Relaxed structures: Ti5Ge3

In Ti5Ge3, one Ge atom in 12 was replaced by V, Ru or Ir. All runs used one cell of 32 atoms, in which the atoms and the lattice relaxed.

V substituting for Ge in Ti5Ge3 (P63/mcm), 1 in 12, relaxed in r2SCAN:
{"group": "Amm2", "cell": {"a": 10.414, "b": 13.083, "c": 7.544}, "sites": [["Ge", "2a", 0, 0, 0.6144], ["Ge", "4c", 0.2641, 0, 0.3962], ["Ge", "4d", 0, 0.1949, 0.196], ["Ge", "4e", 0.5, 0.1947, 0.1921], ["Ge", "8f", 0.248, 0.1951, 0.8072], ["Ti", "2a", 0, 0, 0.2552], ["Ti", "2b", 0.5, 0, 0.2372], ["Ti", "4c", 0.2546, 0, 0.7531], ["Ti", "4d", 0, 0.1252, 0.8776], ["Ti", "4e", 0.5, 0.1175, 0.8669], ["Ti", "8f", 0.1243, 0.165, 0.5007], ["Ti", "8f", 0.2458, 0.1239, 0.1263], ["Ti", "8f", 0.3755, 0.1677, 0.501], ["V", "2b", 0.5, 0, 0.5886]]}

V substituting for Ge in Ti5Ge3 (P63/mcm), 1 in 12, relaxed in PBEsol:
{"group": "Amm2", "cell": {"a": 10.304, "b": 12.997, "c": 7.494}, "sites": [["Ge", "2a", 0, 0, 0.6134], ["Ge", "4c", 0.2627, 0, 0.396], ["Ge", "4d", 0, 0.1953, 0.1964], ["Ge", "4e", 0.5, 0.1954, 0.1928], ["Ge", "8f", 0.2485, 0.1955, 0.807], ["Ti", "2a", 0, 0, 0.2544], ["Ti", "2b", 0.5, 0, 0.2328], ["Ti", "4c", 0.2541, 0, 0.7538], ["Ti", "4d", 0, 0.1248, 0.8781], ["Ti", "4e", 0.5, 0.1173, 0.868], ["Ti", "8f", 0.1246, 0.1652, 0.5008], ["Ti", "8f", 0.2465, 0.1238, 0.126], ["Ti", "8f", 0.3757, 0.1669, 0.5016], ["V", "2b", 0.5, 0, 0.5872]]}

V substituting for Ge in Ti5Ge3 (P63/mcm), 1 in 12, relaxed in HSE06:
{"group": "Amm2", "cell": {"a": 10.379, "b": 13.029, "c": 7.518}, "sites": [["Ge", "2a", 0, 0, 0.6138], ["Ge", "4c", 0.2645, 0, 0.3967], ["Ge", "4d", 0, 0.1952, 0.1964], ["Ge", "4e", 0.5, 0.1953, 0.1927], ["Ge", "8f", 0.248, 0.1956, 0.8067], ["Ti", "2a", 0, 0, 0.255], ["Ti", "2b", 0.5, 0, 0.239], ["Ti", "4c", 0.2535, 0, 0.7546], ["Ti", "4d", 0, 0.1247, 0.8784], ["Ti", "4e", 0.5, 0.1164, 0.867], ["Ti", "8f", 0.1244, 0.165, 0.5008], ["Ti", "8f", 0.2451, 0.1233, 0.1252], ["Ti", "8f", 0.3756, 0.1676, 0.5007], ["V", "2b", 0.5, 0, 0.5871]]}

Ru substituting for Ge in Ti5Ge3 (P63/mcm), 1 in 12, relaxed in r2SCAN:
{"group": "Amm2", "cell": {"a": 10.411, "b": 13.054, "c": 7.547}, "sites": [["Ge", "2b", 0.5, 0, 0.6128], ["Ge", "4c", 0.2382, 0, 0.3944], ["Ge", "4d", 0, 0.194, 0.1939], ["Ge", "4e", 0.5, 0.1952, 0.1951], ["Ge", "8f", 0.251, 0.1948, 0.8071], ["Ru", "2a", 0, 0, 0.5917], ["Ti", "2a", 0, 0, 0.2378], ["Ti", "2b", 0.5, 0, 0.2497], ["Ti", "4c", 0.2472, 0, 0.7502], ["Ti", "4d", 0, 0.1199, 0.8717], ["Ti", "4e", 0.5, 0.125, 0.8773], ["Ti", "8f", 0.1245, 0.167, 0.5029], ["Ti", "8f", 0.2539, 0.123, 0.1263], ["Ti", "8f", 0.3747, 0.165, 0.4994]]}

Ru substituting for Ge in Ti5Ge3 (P63/mcm), 1 in 12, relaxed in PBEsol:
{"group": "Amm2", "cell": {"a": 10.305, "b": 12.976, "c": 7.496}, "sites": [["Ge", "2a", 0, 0, 0.612], ["Ge", "4c", 0.2609, 0, 0.3945], ["Ge", "4d", 0, 0.1956, 0.1956], ["Ge", "4e", 0.5, 0.1947, 0.1945], ["Ge", "8f", 0.2493, 0.1953, 0.8069], ["Ru", "2b", 0.5, 0, 0.5894], ["Ti", "2a", 0, 0, 0.2496], ["Ti", "2b", 0.5, 0, 0.2342], ["Ti", "4c", 0.2522, 0, 0.7512], ["Ti", "4d", 0, 0.1247, 0.8775], ["Ti", "4e", 0.5, 0.1195, 0.8726], ["Ti", "8f", 0.1255, 0.165, 0.4997], ["Ti", "8f", 0.2467, 0.123, 0.1259], ["Ti", "8f", 0.3757, 0.1665, 0.5032]]}

Ru substituting for Ge in Ti5Ge3 (P63/mcm), 1 in 12, relaxed in HSE06:
{"group": "Amm2", "cell": {"a": 10.378, "b": 12.984, "c": 7.526}, "sites": [["Ge", "2a", 0, 0, 0.6124], ["Ge", "4c", 0.2625, 0, 0.3947], ["Ge", "4d", 0, 0.1957, 0.1952], ["Ge", "4e", 0.5, 0.1943, 0.1944], ["Ge", "8f", 0.249, 0.195, 0.8068], ["Ru", "2b", 0.5, 0, 0.587], ["Ti", "2a", 0, 0, 0.247], ["Ti", "2b", 0.5, 0, 0.2405], ["Ti", "4c", 0.2519, 0, 0.7509], ["Ti", "4d", 0, 0.124, 0.879], ["Ti", "4e", 0.5, 0.1193, 0.8724], ["Ti", "8f", 0.125, 0.1647, 0.499], ["Ti", "8f", 0.245, 0.1217, 0.1253], ["Ti", "8f", 0.3755, 0.1668, 0.5039]]}

Ir substituting for Ge in Ti5Ge3 (P63/mcm), 1 in 12, relaxed in r2SCAN:
{"group": "Amm2", "cell": {"a": 10.406, "b": 13.071, "c": 7.556}, "sites": [["Ge", "2b", 0.5, 0, 0.6121], ["Ge", "4c", 0.2409, 0, 0.393], ["Ge", "4d", 0, 0.1934, 0.1948], ["Ge", "4e", 0.5, 0.1952, 0.1942], ["Ge", "8f", 0.2515, 0.1947, 0.8064], ["Ir", "2a", 0, 0, 0.6062], ["Ti", "2a", 0, 0, 0.2409], ["Ti", "2b", 0.5, 0, 0.2487], ["Ti", "4c", 0.2424, 0, 0.7473], ["Ti", "4d", 0, 0.1228, 0.874], ["Ti", "4e", 0.5, 0.1247, 0.8768], ["Ti", "8f", 0.1246, 0.1681, 0.5018], ["Ti", "8f", 0.2531, 0.1225, 0.1259], ["Ti", "8f", 0.3749, 0.1653, 0.4989]]}

Ir substituting for Ge in Ti5Ge3 (P63/mcm), 1 in 12, relaxed in PBEsol:
{"group": "Amm2", "cell": {"a": 10.303, "b": 12.989, "c": 7.505}, "sites": [["Ge", "2b", 0.5, 0, 0.6113], ["Ge", "4c", 0.2413, 0, 0.3934], ["Ge", "4d", 0, 0.1941, 0.1952], ["Ge", "4e", 0.5, 0.1955, 0.1948], ["Ge", "8f", 0.2514, 0.1951, 0.8061], ["Ir", "2a", 0, 0, 0.6034], ["Ti", "2a", 0, 0, 0.2387], ["Ti", "2b", 0.5, 0, 0.2485], ["Ti", "4c", 0.2432, 0, 0.7487], ["Ti", "4d", 0, 0.1222, 0.8749], ["Ti", "4e", 0.5, 0.1245, 0.877], ["Ti", "8f", 0.1245, 0.1678, 0.5018], ["Ti", "8f", 0.2526, 0.1226, 0.1255], ["Ti", "8f", 0.3747, 0.1653, 0.4991]]}

Ir substituting for Ge in Ti5Ge3 (P63/mcm), 1 in 12, relaxed in HSEsol:
{"group": "Amm2", "cell": {"a": 10.271, "b": 12.918, "c": 7.472}, "sites": [["Ge", "2a", 0, 0, 0.6116], ["Ge", "4c", 0.2601, 0, 0.3941], ["Ge", "4d", 0, 0.1956, 0.1943], ["Ge", "4e", 0.5, 0.1936, 0.1952], ["Ge", "8f", 0.2484, 0.195, 0.8061], ["Ir", "2b", 0.5, 0, 0.6048], ["Ti", "2a", 0, 0, 0.2465], ["Ti", "2b", 0.5, 0, 0.2389], ["Ti", "4c", 0.2575, 0, 0.7482], ["Ti", "4d", 0, 0.1238, 0.8782], ["Ti", "4e", 0.5, 0.1227, 0.8749], ["Ti", "8f", 0.125, 0.1653, 0.4985], ["Ti", "8f", 0.2464, 0.1213, 0.1252], ["Ti", "8f", 0.3755, 0.1683, 0.5022]]}

Ir substituting for Ge in Ti5Ge3 (P63/mcm), 1 in 12, relaxed in HSE06:
{"group": "Amm2", "cell": {"a": 10.362, "b": 13.015, "c": 7.531}, "sites": [["Ge", "2b", 0.5, 0, 0.6118], ["Ge", "4c", 0.24, 0, 0.3939], ["Ge", "4d", 0, 0.1935, 0.1951], ["Ge", "4e", 0.5, 0.1956, 0.1942], ["Ge", "8f", 0.2516, 0.1949, 0.8062], ["Ir", "2a", 0, 0, 0.6056], ["Ti", "2a", 0, 0, 0.2396], ["Ti", "2b", 0.5, 0, 0.2466], ["Ti", "4c", 0.2418, 0, 0.7476], ["Ti", "4d", 0, 0.1227, 0.8747], ["Ti", "4e", 0.5, 0.1237, 0.8784], ["Ti", "8f", 0.1246, 0.1683, 0.5023], ["Ti", "8f", 0.2537, 0.121, 0.1251], ["Ti", "8f", 0.375, 0.1653, 0.4985]]}
